Relaxed structures: RuIr

The amount of Fe in RuIr was varied, by putting it in place of one Ru atom in cells of 36, 24 and 16 atoms. In each cell the atoms and the lattice relaxed.

Fe substituting for Ru in RuIr (P-6m2), 5.56% Fe, spin-polarized, relaxed in PBEsol (VASP):
{"group": "P-6m2", "cell": {"a": 8.115, "c": 8.619}, "sites": [["Fe", "1a", 0, 0, 0], ["Ir", "6n", 0.1102, 0.2205, 0.2487], ["Ir", "6n", 0.1117, 0.5558, 0.2501], ["Ir", "6n", 0.4439, 0.222, 0.2499], ["Ru", "1b", 0, 0, 0.5], ["Ru", "1c", "1/3", "2/3", 0], ["Ru", "1d", "1/3", "2/3", 0.5], ["Ru", "1e", "2/3", "1/3", 0], ["Ru", "1f", "2/3", "1/3", 0.5], ["Ru", "6l", 0.3342, 0.001, 0], ["Ru", "6m", 0.3334, 0.0007, 0.5]]}

Fe substituting for Ru in RuIr (P-6m2), 8.33% Fe, spin-polarized, relaxed in PBEsol (VASP):
{"group": "R32", "cell": {"a": 9.374, "c": 12.89}, "sites": [["Fe", "3a", 0, 0, 0], ["Ir", "9e", 0, 0.1673, 0.5], ["Ir", "9e", 0, 0.6668, 0.5], ["Ir", "18f", 0, 0.1656, 0.1659], ["Ru", "6c", 0, 0, 0.3325], ["Ru", "9d", 0, 0.5003, 0], ["Ru", "18f", 0.0007, 0.5011, 0.6666]]}

Fe substituting for Ru in RuIr (P-6m2), 12.5% Fe, spin-polarized, relaxed in PBEsol (VASP):
{"group": "Fmm2", "cell": {"a": 8.591, "b": 10.811, "c": 9.36}, "sites": [["Fe", "4a", 0, 0, 0.9999], ["Ir", "8b", 0.25, 0.25, 0.3333], ["Ir", "8d", 0.2488, 0, 0.8344], ["Ir", "16e", 0.2486, 0.124, 0.083], ["Ru", "4a", 0, 0, 0.5002], ["Ru", "8c", 0, 0.1245, 0.25], ["Ru", "8c", 0, 0.1253, 0.7505], ["Ru", "8c", 0, 0.2493, 0.4992]]}
